Computed properties of LiBiTe2 (R-3m)

LiBiTe2 was derived from TlBiTe2 (R-3m) by replacing Tl by Li.

Method
The geometry is from PBE (our DFT code, 420 eV cutoff) under symmetry constraints. Single-point runs followed with the hybrid HSE06@PBE (GPAW). Values from the machine-learned potential SevenNet-0 and r2SCAN (our DFT code) follow a separate relaxation.

Computing times, on virtual CPUs of a shared Intel Xeon (Granite Rapids) server
Method | k-points | One run
PBE (our DFT code) | 8×8×8 | 40 s on 1 CPU
r2SCAN (our DFT code) | 8×8×8 | 48 s on 1 CPU
HSE06@PBE (GPAW) | 5×5×5 | not given
SevenNet-0 | n/a | under 1 s on 1 CPU
One run is the wall time to compute the 4-atom cell from scratch, at fixed geometry with those k-points, plus any analysis of its bands, orbitals and charges, which differs between methods.

The HSE06@PBE k-mesh misses a band edge, which was reached by a step of 0.15 eV along the PBE bands. Spin-orbit coupling is left out of the properties listed below, though the crystal holds Bi and Te.

Structure
The crystal is trigonal, R-3m (No. 166, hexagonal axes), with a = 4.415 Å, c = 21.324 Å. Its sites are Te 6c (0, 0, 0.2454); Li 3b (0, 0, 1/2); Bi 3a (0, 0, 0). Li has 6 Te at 3.05 Å; Bi has 6 Te at 3.16 Å.

Stability
At 0 K, PBE finds no imaginary vibration at the zone centre.

Properties
Property | Method and value
Band gap (eV) | PBE gives 1.08, HSE06@PBE gives 1.47, r2SCAN gives 1.45
Formation energy (eV/atom) | PBE gives −0.525, SevenNet-0 gives −0.564, r2SCAN gives −0.603
Volume per atom (Å³) | PBE gives 30.00, SevenNet-0 gives 29.79, r2SCAN gives 29.93
Bulk modulus (GPa) | PBE gives 30, SevenNet-0 gives 32, r2SCAN gives 32
Harmonic-mean electron mass (m_e) | PBE gives 0.155
Shear modulus (GPa) | PBE gives 18, SevenNet-0 gives 16, r2SCAN gives 19
Debye temperature from elasticity (K) | PBE gives 175, SevenNet-0 gives 167, r2SCAN gives 181
Highest TO phonon at Γ (cm⁻¹) | PBE gives 182, SevenNet-0 gives 220, r2SCAN gives 187

In PBE the gap is nearly direct; the valence edge is mainly Te p; the conduction edge is mainly Bi p and Te s.